Relaxed structures from a DFT study of C on Si's site in Si3N4 (P63/m)

They can include metastable forms and reference structures, such as a clean host or a free molecule. Learned potentials proposed many of the starting structures, and made any amorphous part.

A periodic cell (CN48Si35), relaxed in r2SCAN:
84
Lattice="3.8028 -6.5866 5.8122 -7.6055 0 5.8122 -3.8028 -6.5866 -5.8122" pbc="T T T"
N -2.783 -8.771 -2.184
N -6.138 -6.344 -2.218
N -2.44 -4.63 -2.168
Si -6.232 -5.412 -0.75
N -4.838 -4.373 -0.785
Si -3.598 -9.255 -0.729
N -5.185 -8.554 -0.738
N -9.055 -6.77 -0.714
N -1.388 -6.827 -0.714
Si -1.596 -5.098 -0.722
N -1.369 -1.987 -0.72
N -0.908 -10.944 -0.552
C -0.178 -10.493 0.725
N -0.017 -8.979 0.722
N -7.613 -8.771 0.73
N -2.811 -8.754 0.724
Si -6.017 -8.097 0.717
Si -1.364 -7.829 0.723
Si -9.004 -7.739 0.727
N -6.193 -6.369 0.705
N -2.447 -4.643 0.72
Si -4.024 -3.909 0.7
N -3.804 -2.193 0.723
Si -2.208 -1.527 0.726
N -0.911 -10.937 2.002
Si -2.344 -11.979 2.128
Si -5.367 -11.645 2.186
N -3.764 -10.973 2.185
Si -3.595 -9.252 2.178
N -5.182 -8.553 2.174
N -9.055 -6.772 2.167
N -1.382 -6.828 2.161
Si -6.245 -5.423 2.168
Si 1.391 -5.447 2.193
Si -1.596 -5.097 2.168
Si -9.263 -5.039 2.164
N -7.646 -4.395 2.153
N -4.838 -4.397 2.17
N -0.002 -4.415 2.176
Si -7.4 -2.68 2.179
Si 0.208 -2.696 2.179
N -1.376 -1.987 2.177
N -6.223 -11.181 3.628
Si -0.189 -10.464 3.561
N -7.609 -8.763 3.626
N -2.782 -8.762 3.635
N 0.02 -8.752 3.624
Si -6.015 -8.099 3.626
Si 1.615 -8.083 3.648
Si -8.997 -7.735 3.622
Si -1.378 -7.739 3.636
N -6.196 -6.375 3.623
N -2.427 -4.631 3.627
Si -4.016 -3.912 3.636
N -6.588 -2.189 3.634
N -3.806 -2.18 3.645
Si -2.206 -1.501 3.619
Si -5.198 -1.145 3.641
Si -7.798 -10.476 3.699
N 1.488 -6.348 3.676
Si -5.456 -11.619 5.106
N -3.837 -10.979 5.108
Si -3.598 -9.262 5.087
N -5.187 -8.566 5.079
N -1.407 -6.788 5.088
Si -6.226 -5.458 5.099
Si 1.459 -5.392 5.138
Si -1.571 -5.062 5.085
N -7.609 -4.414 5.088
N -4.817 -4.429 5.108
N 0.034 -4.39 5.087
Si -7.395 -2.697 5.088
N -6.378 -11.108 6.541
N -2.788 -8.76 6.54
Si -6.044 -8.193 6.543
Si -1.383 -7.737 6.543
N 1.434 -6.39 6.539
N -2.404 -4.597 6.545
N -6.586 -2.199 6.54
N -6.233 -6.442 6.554
Si -4.005 -3.909 6.565
N -5.183 -8.568 8.002
N -1.415 -6.787 7.998
N -4.816 -4.409 8.034

A periodic cell (CN48Si35, charge +2), relaxed in r2SCAN:
84
Lattice="3.8028 -6.5866 5.8122 -7.6055 0 5.8122 -3.8028 -6.5866 -5.8122" pbc="T T T"
N -2.775 -8.787 -2.166
N -6.235 -6.435 -2.194
N -2.444 -4.635 -2.221
N -4.81 -4.36 -0.88
Si -6.19 -5.414 -0.783
Si -3.594 -9.256 -0.712
N -5.179 -8.585 -0.716
N -8.992 -6.82 -0.736
N -1.4 -6.812 -0.708
Si -1.599 -5.081 -0.74
N -1.332 -1.963 -0.716
N -0.83 -11.066 -0.568
C -0.011 -10.894 0.556
N -7.602 -8.774 0.737
N -2.838 -8.738 0.743
Si -6.009 -8.098 0.729
Si -8.983 -7.756 0.733
N -6.156 -6.368 0.682
N -2.439 -4.615 0.695
Si -4.024 -3.924 0.654
N -3.792 -2.21 0.722
Si -2.178 -1.584 0.726
Si -1.459 -7.733 0.766
N -0.101 -8.851 1.012
N -0.439 -10.137 1.669
Si -5.489 -11.552 2.144
Si -6.221 -5.442 2.15
N -7.62 -4.391 2.124
N -4.828 -4.414 2.135
Si -3.161 -12.481 2.187
N -3.868 -10.961 2.185
Si -3.604 -9.245 2.195
N -5.207 -8.584 2.202
N -9.025 -6.794 2.176
N -1.465 -6.766 2.193
Si 1.378 -5.433 2.201
Si -9.194 -5.077 2.171
Si -1.607 -5.047 2.163
N -0.003 -4.405 2.177
Si -7.391 -2.674 2.181
Si 0.229 -2.698 2.184
N -1.361 -2.011 2.186
Si -0.098 -10.316 3.507
N -6.258 -11.243 3.617
N -2.787 -8.757 3.645
Si -8.998 -7.75 3.646
Si -1.404 -7.689 3.649
N -6.204 -6.391 3.617
N -2.422 -4.597 3.625
Si -4.026 -3.947 3.611
N -3.792 -2.232 3.623
N -6.571 -2.149 3.61
Si -2.19 -1.59 3.646
Si -7.808 -10.504 3.662
N -7.622 -8.795 3.699
N 0.035 -8.637 3.718
Si -6.031 -8.113 3.658
Si 1.643 -8.028 3.677
N 1.508 -6.308 3.696
Si -5.142 -1.194 3.651
Si -5.363 -11.708 5.01
N -3.807 -10.98 5.077
Si -3.607 -9.248 5.101
N -5.234 -8.612 5.13
N -1.423 -6.759 5.1
Si -6.243 -5.462 5.086
Si -1.584 -5.042 5.069
N -7.613 -4.4 5.055
N -4.849 -4.422 5.079
N 0.034 -4.389 5.127
Si -7.369 -2.687 5.081
Si 1.429 -5.405 5.182
N -6.336 -11.315 6.444
Si -1.347 -7.754 6.498
N -2.475 -4.616 6.508
Si -4.056 -3.893 6.531
N -6.567 -2.199 6.54
N -2.785 -8.713 6.554
Si -6.05 -8.159 6.61
N -6.241 -6.428 6.56
N 1.393 -6.428 6.574
N -5.183 -8.582 8.034
N -1.13 -6.715 7.984
N -4.831 -4.398 8.014

A periodic cell (CN48Si35, charge -2), relaxed in r2SCAN:
84
Lattice="3.8028 -6.5866 5.8122 -7.6055 0 5.8122 -3.8028 -6.5866 -5.8122" pbc="T T T"
N -2.802 -8.744 -2.173
N -2.45 -4.601 -2.155
N -6.263 -6.432 -2.128
Si -3.592 -9.274 -0.716
N -5.19 -8.582 -0.707
N -9.032 -6.799 -0.731
N -1.415 -6.811 -0.722
Si -6.22 -5.439 -0.713
Si -1.611 -5.088 -0.727
N -4.816 -4.432 -0.661
N -1.378 -1.978 -0.696
N -1.03 -10.911 -0.615
N 0.042 -8.904 0.611
N -7.616 -8.775 0.725
N -2.804 -8.761 0.726
Si -6.019 -8.108 0.747
Si -1.338 -7.854 0.7
Si -9.003 -7.734 0.726
N -6.225 -6.384 0.755
N -2.425 -4.648 0.752
Si -4.013 -3.943 0.763
N -3.802 -2.226 0.752
Si -2.22 -1.524 0.758
N -9.098 -6.744 2.146
Si -9.356 -5.001 2.123
Si -2.388 -12.001 2.243
N -3.829 -11.008 2.167
Si -3.575 -9.305 2.182
N -5.162 -8.548 2.189
N -1.354 -6.851 2.153
Si -6.287 -5.415 2.194
Si -1.565 -5.121 2.177
N -7.688 -4.387 2.157
N -4.853 -4.422 2.212
N 0.015 -4.412 2.207
Si -7.426 -2.678 2.185
Si 0.205 -2.692 2.198
N -1.389 -2.005 2.206
N -1.133 -10.976 2.344
Si 1.45 -5.409 2.253
N -7.606 -8.691 3.549
N -6.201 -11.256 3.583
Si -0.263 -10.51 3.629
N -2.797 -8.748 3.638
Si -6.01 -8.07 3.632
Si -1.372 -7.769 3.629
Si -9.007 -7.708 3.604
N -2.437 -4.677 3.626
N -6.602 -2.197 3.642
N -3.818 -2.238 3.649
Si -5.19 -1.175 3.636
N 0.01 -8.777 3.676
Si 1.585 -8.086 3.67
N 1.466 -6.353 3.713
N -6.206 -6.347 3.656
Si -4.023 -3.953 3.663
Si -2.232 -1.543 3.659
Si -7.694 -10.412 3.847
Si -5.4 -11.642 5.053
N -3.796 -10.978 5.08
Si -3.595 -9.262 5.083
N -5.155 -8.515 5.082
N -1.413 -6.815 5.09
Si -6.232 -5.433 5.131
Si -1.585 -5.09 5.088
N -7.62 -4.402 5.108
N -4.825 -4.421 5.132
N -0.001 -4.403 5.094
Si -7.409 -2.687 5.102
Si 1.439 -5.394 5.199
C -7.411 -10.251 5.774
N -6.335 -11.106 6.421
N -2.796 -8.775 6.548
Si -6.022 -8.119 6.538
Si -1.378 -7.774 6.538
N -2.438 -4.64 6.528
N -6.595 -2.192 6.55
N -6.193 -6.385 6.592
N 1.395 -6.406 6.599
Si -4.017 -3.912 6.605
N -5.191 -8.534 8.013
N -1.417 -6.834 7.984
Si -1.592 -5.107 7.968
N -4.781 -4.375 8.073

A periodic cell (CN48Si35, charge -1, atomic moments summing to 0.6 μB), relaxed in r2SCAN:
84
Lattice="3.8028 -6.5866 5.8122 -7.6055 0 5.8122 -3.8028 -6.5866 -5.8122" pbc="T T T"
N -2.785 -8.762 -2.176
N -6.261 -6.425 -2.132
N -2.455 -4.608 -2.148
N -0.883 -10.897 -0.655
Si -3.59 -9.263 -0.716
N -5.187 -8.583 -0.713
N -9.06 -6.782 -0.726
N -1.397 -6.82 -0.715
Si -6.227 -5.436 -0.714
Si -1.611 -5.09 -0.72
N -4.832 -4.411 -0.664
N -1.374 -1.977 -0.697
C 0.037 -10.346 0.337
N 0.034 -8.929 0.619
N -7.62 -8.774 0.722
N -2.799 -8.762 0.73
Si -6.016 -8.108 0.739
Si -1.348 -7.843 0.713
Si -9.01 -7.731 0.726
N -6.224 -6.386 0.747
N -2.434 -4.647 0.749
Si -4.017 -3.925 0.758
N -3.8 -2.204 0.76
Si -2.211 -1.511 0.754
Si -2.387 -11.996 2.244
Si -5.396 -11.665 2.166
N -3.827 -11 2.181
Si -3.573 -9.298 2.187
N -5.167 -8.558 2.182
N -9.084 -6.752 2.157
N -1.351 -6.844 2.16
Si -6.277 -5.425 2.189
Si 1.401 -5.44 2.216
Si -1.578 -5.114 2.177
Si -9.329 -5.007 2.152
N -7.678 -4.392 2.158
N -4.85 -4.424 2.205
N 0.005 -4.412 2.198
Si -7.417 -2.68 2.186
Si 0.202 -2.691 2.194
N -1.386 -1.996 2.205
N -1.129 -10.963 2.336
N -6.226 -11.188 3.602
Si -7.79 -10.462 3.627
Si -0.264 -10.5 3.637
N -7.606 -8.745 3.581
N -2.796 -8.741 3.643
Si -6.006 -8.095 3.626
Si -1.371 -7.761 3.638
Si -9.001 -7.718 3.614
N -6.22 -6.374 3.645
N -2.422 -4.656 3.633
Si -4.019 -3.948 3.647
N -6.601 -2.198 3.643
Si -5.198 -1.167 3.64
N 0.017 -8.766 3.668
Si 1.597 -8.083 3.671
N 1.505 -6.338 3.701
N -3.824 -2.228 3.654
Si -2.233 -1.539 3.655
Si -5.417 -11.629 5.061
N -3.813 -10.98 5.089
Si -3.589 -9.265 5.086
N -5.167 -8.548 5.079
N -1.4 -6.801 5.094
Si -6.242 -5.45 5.112
Si -1.552 -5.076 5.087
N -7.62 -4.408 5.104
N -4.829 -4.439 5.104
N 0.05 -4.396 5.097
Si -7.407 -2.692 5.101
Si 1.502 -5.376 5.187
N -6.341 -11.076 6.451
N -2.794 -8.768 6.549
Si -6.013 -8.147 6.537
Si -1.382 -7.756 6.545
N -2.424 -4.618 6.524
Si -4.011 -3.911 6.54
N -6.221 -6.416 6.57
N 1.44 -6.38 6.587
N -6.592 -2.196 6.55
N -5.189 -8.546 8.012
N -1.435 -6.809 7.997
N -4.816 -4.403 7.994

A periodic cell (CN48Si35, charge +1, atomic moments summing to 0.5 μB), relaxed in r2SCAN:
84
Lattice="3.8028 -6.5866 5.8122 -7.6055 0 5.8122 -3.8028 -6.5866 -5.8122" pbc="T T T"
N -2.789 -8.769 -2.177
N -6.15 -6.364 -2.221
N -2.429 -4.571 -2.224
N -1.491 -6.734 -0.757
Si -6.172 -5.418 -0.761
N -4.789 -4.377 -0.822
Si -3.622 -9.242 -0.732
N -5.2 -8.548 -0.733
N -9.005 -6.767 -0.712
Si -1.616 -5.006 -0.739
N -1.382 -1.985 -0.73
N -1.058 -10.97 -0.502
C -0.561 -10.601 0.726
N -2.823 -8.724 0.726
Si -6.028 -8.092 0.724
Si -8.997 -7.727 0.732
Si -1.505 -7.609 0.723
N -6.159 -6.361 0.703
N -2.437 -4.567 0.715
Si -4.025 -3.891 0.685
N -3.819 -2.183 0.692
Si -2.22 -1.55 0.72
N -7.621 -8.77 0.761
N -1.062 -10.96 1.955
Si -2.499 -12.037 2.14
Si -5.435 -11.642 2.188
N -3.835 -10.962 2.177
Si -3.622 -9.242 2.184
N -5.208 -8.557 2.183
N -9.017 -6.771 2.18
N -1.484 -6.729 2.196
Si 1.365 -5.461 2.191
Si -6.187 -5.429 2.176
Si -9.127 -5.041 2.202
Si -1.617 -5.003 2.182
N -7.547 -4.382 2.211
N -4.803 -4.399 2.163
N -0.001 -4.395 2.181
Si -7.365 -2.663 2.187
Si 0.21 -2.68 2.176
N -1.383 -1.99 2.173
Si -0.189 -10.442 3.509
N -0.005 -8.727 3.498
N -2.777 -8.757 3.616
Si -6.013 -8.099 3.65
Si 1.616 -8.09 3.627
Si -9.016 -7.719 3.636
Si -1.405 -7.704 3.62
N -6.194 -6.383 3.629
N -2.444 -4.577 3.646
Si -4.039 -3.898 3.647
N -6.579 -2.162 3.649
N -3.815 -2.177 3.641
Si -2.217 -1.518 3.619
Si -5.191 -1.136 3.644
N -6.251 -11.194 3.666
Si -7.818 -10.475 3.738
N 1.432 -6.361 3.675
N -7.629 -8.758 3.756
N -3.743 -10.971 5.04
Si -5.327 -11.63 5.059
Si -3.568 -9.252 5.082
N -5.152 -8.559 5.072
N -1.416 -6.772 5.082
Si -6.248 -5.473 5.106
Si 1.303 -5.45 5.129
Si -1.628 -5.047 5.095
N -7.611 -4.395 5.094
N -4.848 -4.424 5.121
N -0.027 -4.373 5.101
Si -7.39 -2.679 5.089
N -6.059 -11.098 6.536
N -6.94 -9.939 6.547
N -2.768 -8.762 6.537
Si -6.052 -8.299 6.546
Si -1.386 -7.723 6.538
N 1.356 -6.417 6.54
N -6.59 -2.168 6.542
N -6.272 -6.492 6.558
N -2.46 -4.609 6.554
Si -4.043 -3.902 6.582
N -5.14 -8.543 8.011
N -1.412 -6.775 8
N -4.837 -4.41 8.067

A periodic cell (CN96Si71), relaxed in r2SCAN:
168
Lattice="0 13.1731 0 11.4083 6.5866 0 -3.8028 6.5866 -11.6244" pbc="T T T"
N -2.564 8.645 -10.897
N 1.021 11.002 -10.896
N 3.808 10.973 -10.899
Si -2.235 11.555 -10.895
Si 5.404 11.641 -10.898
Si 2.429 12.02 -10.896
N -2.436 13.303 -10.894
N 5.237 13.365 -10.898
N 1.405 15.154 -10.894
Si -0.197 15.837 -10.89
C 7.434 15.85 -10.897
N 7.59 17.369 -10.898
N -2.776 17.56 -10.898
N -0.005 17.562 -10.896
N 4.797 17.591 -10.9
Si 1.589 18.239 -10.902
Si 6.243 18.517 -10.9
Si -1.392 18.603 -10.897
N 1.404 19.965 -10.904
N 5.169 21.704 -10.903
Si 3.589 22.428 -10.906
N 6.695 15.403 -9.62
N -1.442 6.4 -9.46
Si -1.649 8.135 -9.465
N -0.032 8.781 -9.474
Si 5.264 14.366 -9.499
N 6.228 19.517 -9.466
Si 1.363 20.919 -9.454
Si 6.017 21.246 -9.459
N 7.609 21.93 -9.452
N 2.771 8.77 -9.448
Si 0.212 10.496 -9.446
N -1.374 11.19 -9.434
N 6.239 11.186 -9.45
N 2.404 12.97 -9.443
Si -2.42 14.295 -9.448
Si 2.243 14.696 -9.44
N -1.011 15.319 -9.443
N 3.844 15.37 -9.446
Si 4.013 17.091 -9.446
N 2.426 17.79 -9.446
Si 7.82 23.649 -9.448
Si 7.42 15.876 -8.072
Si -1.39 5.439 -8.004
N -2.425 8.57 -7.992
Si 3.601 9.267 -8
N 1.025 10.997 -7.993
N 3.821 10.991 -7.993
Si -2.196 11.662 -7.982
Si 5.416 11.675 -8.007
Si 2.429 12.02 -7.992
N -2.375 13.383 -7.975
N 5.288 13.416 -8.032
N 1.389 15.15 -7.991
Si -0.206 15.844 -7.986
N -0.006 17.568 -8.003
N 4.828 17.588 -7.995
N 7.621 17.582 -8.001
Si 1.588 18.245 -7.995
Si 6.233 18.604 -7.994
N 1.402 19.971 -7.998
N 5.178 21.708 -8.006
N 8.626 24.162 -7.998
Si 5.205 14.349 -6.567
N 6.596 15.382 -6.599
N -1.412 6.385 -6.548
Si 1.39 7.749 -6.545
Si -1.586 8.111 -6.546
N 0.006 8.788 -6.547
N 2.794 8.771 -6.541
Si 0.217 10.504 -6.536
Si 7.819 10.501 -6.542
N -1.365 11.213 -6.527
N 6.238 11.214 -6.547
N 2.402 12.972 -6.537
Si 2.216 14.698 -6.532
N -1.007 15.355 -6.517
N 3.809 15.373 -6.54
Si 4.016 17.091 -6.542
N 2.431 17.799 -6.542
N 6.203 19.555 -6.542
Si 8.998 20.922 -6.523
Si 6.019 21.279 -6.546
N 7.611 21.958 -6.539
N 0.007 4.402 -5.08
Si 1.599 5.078 -5.086
Si -1.378 5.436 -5.092
N 1.418 6.803 -5.089
N 5.186 8.559 -5.09
Si 3.602 9.268 -5.083
N 1.026 11 -5.082
N 3.811 10.987 -5.082
N 8.627 11.001 -5.088
Si 5.402 11.668 -5.095
Si 2.427 12.023 -5.08
N 5.23 13.396 -5.109
N 1.38 15.147 -5.075
N 8.983 15.148 -5.095
Si -0.203 15.859 -5.053
Si 7.402 15.862 -5.121
N 4.826 17.591 -5.089
N 7.616 17.578 -5.093
Si 9.207 18.257 -5.075
Si 6.231 18.611 -5.086
N 9.032 19.984 -5.059
N 6.597 15.362 -3.656
N -1.005 2.205 -3.573
N 2.438 4.623 -3.636
N 6.205 6.385 -3.629
Si 1.389 7.749 -3.632
Si 6.022 8.112 -3.633
N 0.002 8.785 -3.635
N 2.796 8.765 -3.628
N 7.614 8.787 -3.628
Si 0.215 10.501 -3.63
Si 7.818 10.505 -3.634
N 6.233 11.214 -3.638
N 2.392 12.971 -3.624
N 10.002 12.968 -3.636
Si 5.195 14.337 -3.647
Si 2.218 14.697 -3.624
Si 9.817 14.692 -3.637
N 3.81 15.373 -3.63
Si 4.02 17.09 -3.635
N 10.041 17.8 -3.624
Si 9.009 20.936 -3.601
N 0.016 4.408 -2.169
Si 1.606 5.074 -2.182
Si 6.23 5.433 -2.175
N 1.426 6.794 -2.184
N 5.194 8.564 -2.174
Si 3.599 9.257 -2.166
N 1.022 10.988 -2.173
N 3.797 10.981 -2.163
N 8.631 11.001 -2.181
Si 5.391 11.66 -2.184
Si 2.413 12.026 -2.167
Si 10.036 12.018 -2.182
N 5.207 13.387 -2.19
N 8.979 15.122 -2.177
N 1.378 15.154 -2.179
Si 7.403 15.855 -2.19
N 4.826 17.583 -2.176
N 7.622 17.578 -2.182
Si 9.218 18.26 -2.165
Si -0.184 2.702 -2.1
N 9.089 20.001 -2.137
Si 4.015 3.908 -0.722
N 2.429 4.601 -0.732
N 6.206 6.383 -0.724
Si 1.381 7.71 -0.714
Si 9.068 7.779 -0.672
Si 6.047 8.11 -0.725
N 2.792 8.732 -0.711
N 0.002 8.758 -0.722
N 7.648 8.784 -0.724
Si 0.215 10.476 -0.723
Si 7.816 10.505 -0.73
N 6.229 11.204 -0.734
N 10.03 12.93 -0.71
N 2.36 12.986 -0.711
Si 5.166 14.332 -0.732
Si 2.154 14.72 -0.706
Si 9.819 14.659 -0.723
N 3.771 15.366 -0.701
N 6.574 15.356 -0.74
N 10.042 17.772 -0.722
N 10.5 8.815 -0.552

A periodic cell (CN96Si71, charge -2), relaxed in r2SCAN:
168
Lattice="0 13.1731 0 11.4083 6.5866 0 -3.8028 6.5866 -11.6244" pbc="T T T"
N -2.517 8.647 -11.016
N 7.655 17.446 -11.02
N 1.02 10.991 -10.9
N 3.798 10.967 -10.888
Si -2.21 11.635 -10.923
Si 5.384 11.67 -10.872
Si 2.42 12.014 -10.895
N -2.396 13.372 -10.893
N 1.353 15.14 -10.902
Si -0.219 15.866 -10.891
N -2.791 17.584 -10.893
N -0.01 17.583 -10.893
N 4.804 17.598 -10.903
Si 1.594 18.243 -10.896
Si 6.276 18.497 -10.927
Si -1.398 18.626 -10.906
N 1.396 19.969 -10.903
N 5.171 21.708 -10.891
Si 3.589 22.425 -10.887
N 5.179 13.373 -10.844
N -1.47 6.425 -9.474
Si -1.739 8.174 -9.508
N -0.074 8.786 -9.482
Si 0.188 10.495 -9.454
N 6.253 19.508 -9.481
Si 1.318 20.927 -9.456
Si 6.025 21.233 -9.459
N 2.752 8.75 -9.447
N -1.381 11.225 -9.446
N 6.219 11.193 -9.426
N 2.363 12.959 -9.443
Si -2.418 14.322 -9.433
Si 5.204 14.359 -9.386
Si 2.189 14.688 -9.447
N -1.027 15.362 -9.436
N 3.758 15.355 -9.441
Si 4.031 17.055 -9.449
N 2.43 17.79 -9.447
N 7.604 21.947 -9.443
Si 7.804 23.669 -9.44
N 6.46 15.381 -9.294
Si -1.402 5.469 -8.017
N -2.45 8.595 -7.989
Si 3.585 9.233 -8.002
N 3.789 10.947 -7.993
N 1.011 10.985 -7.998
Si 5.374 11.648 -7.975
Si -2.22 11.659 -7.983
Si 2.417 12.007 -7.997
N -2.377 13.393 -7.968
N 1.352 15.146 -7.993
Si 7.335 15.848 -8.017
Si -0.223 15.87 -7.974
N -0.019 17.592 -8.008
N 4.798 17.623 -7.992
N 7.611 17.576 -7.963
Si 1.587 18.247 -8.004
Si 6.232 18.591 -8.003
N 1.38 19.975 -8
N 5.172 21.69 -8.009
N 8.619 24.18 -7.994
N 5.141 13.343 -7.943
N -1.426 6.401 -6.552
Si -1.605 8.13 -6.562
Si 2.212 14.697 -6.555
Si 1.369 7.748 -6.545
N 2.789 8.745 -6.538
N -0.004 8.794 -6.546
Si 0.202 10.508 -6.54
Si 7.818 10.503 -6.538
N -1.371 11.227 -6.523
N 6.228 11.189 -6.532
N 2.381 12.964 -6.547
Si 5.201 14.341 -6.535
N -1.015 15.378 -6.51
N 3.804 15.378 -6.544
N 6.597 15.358 -6.483
Si 4.014 17.097 -6.547
N 2.425 17.805 -6.546
N 6.209 19.557 -6.546
Si 9.004 20.93 -6.509
Si 6.021 21.274 -6.547
N 7.609 21.959 -6.538
N 0.004 4.411 -5.107
Si 1.593 5.08 -5.091
Si -1.379 5.448 -5.099
N 1.403 6.807 -5.087
N 5.192 8.557 -5.088
Si 3.606 9.257 -5.092
N 1.021 10.998 -5.087
N 3.811 10.972 -5.099
N 8.623 11.016 -5.09
Si 5.399 11.661 -5.083
Si 2.429 12.01 -5.099
N 5.226 13.382 -5.073
N 1.389 15.15 -5.102
N 9.001 15.175 -5.087
Si 7.411 15.866 -5.072
N 4.828 17.6 -5.095
N 7.62 17.587 -5.064
Si 9.207 18.275 -5.065
Si 6.234 18.615 -5.09
Si -0.2 15.861 -5.03
N 9.046 20.001 -5.041
N 2.418 12.954 -3.652
N 9.984 12.995 -3.653
Si 2.238 14.681 -3.669
N 3.829 15.372 -3.658
N -0.957 2.228 -3.556
N 2.453 4.645 -3.647
N 6.206 6.391 -3.633
Si 1.386 7.764 -3.639
Si 6.04 8.116 -3.63
N 0.006 8.804 -3.631
N 2.794 8.775 -3.638
N 7.629 8.794 -3.621
Si 0.208 10.52 -3.628
Si 7.829 10.509 -3.629
N 6.232 11.199 -3.633
Si 5.213 14.34 -3.632
Si 9.822 14.712 -3.636
N 6.612 15.363 -3.612
Si 4.026 17.09 -3.643
N 10.042 17.825 -3.609
Si 9.066 20.972 -3.569
N 0.024 4.478 -2.266
Si 1.611 5.108 -2.194
Si 6.237 5.443 -2.179
N 1.436 6.831 -2.185
N 5.185 8.56 -2.179
Si 3.6 9.265 -2.178
N 1.019 11.007 -2.174
N 3.808 10.981 -2.182
N 8.617 11.031 -2.182
Si 5.401 11.657 -2.179
Si 2.427 12.025 -2.184
Si 10.034 12.037 -2.2
N 5.228 13.382 -2.183
N 1.442 15.111 -2.238
N 8.996 15.15 -2.17
Si 7.417 15.866 -2.166
N 4.845 17.585 -2.193
N 7.627 17.587 -2.166
N 9.061 6.843 -2.113
Si 9.213 18.294 -2.148
Si -0.065 2.76 -1.968
N 2.469 4.657 -0.751
Si 2.221 14.719 -0.76
Si 4.028 3.917 -0.74
N 6.188 6.382 -0.722
Si 1.381 7.749 -0.719
Si 6.022 8.111 -0.72
N -0.002 8.787 -0.719
N 2.78 8.778 -0.723
N 7.605 8.788 -0.714
Si 0.203 10.505 -0.72
Si 7.824 10.501 -0.725
N 6.226 11.203 -0.727
N 2.402 12.978 -0.737
N 10.011 12.953 -0.725
Si 5.195 14.332 -0.732
Si 9.82 14.67 -0.718
N 6.602 15.348 -0.724
N 3.829 15.376 -0.745
N 10.033 17.802 -0.701
Si 9.041 7.795 -0.619
N 10.388 8.842 -0.632
C 0.205 2.92 -0.047
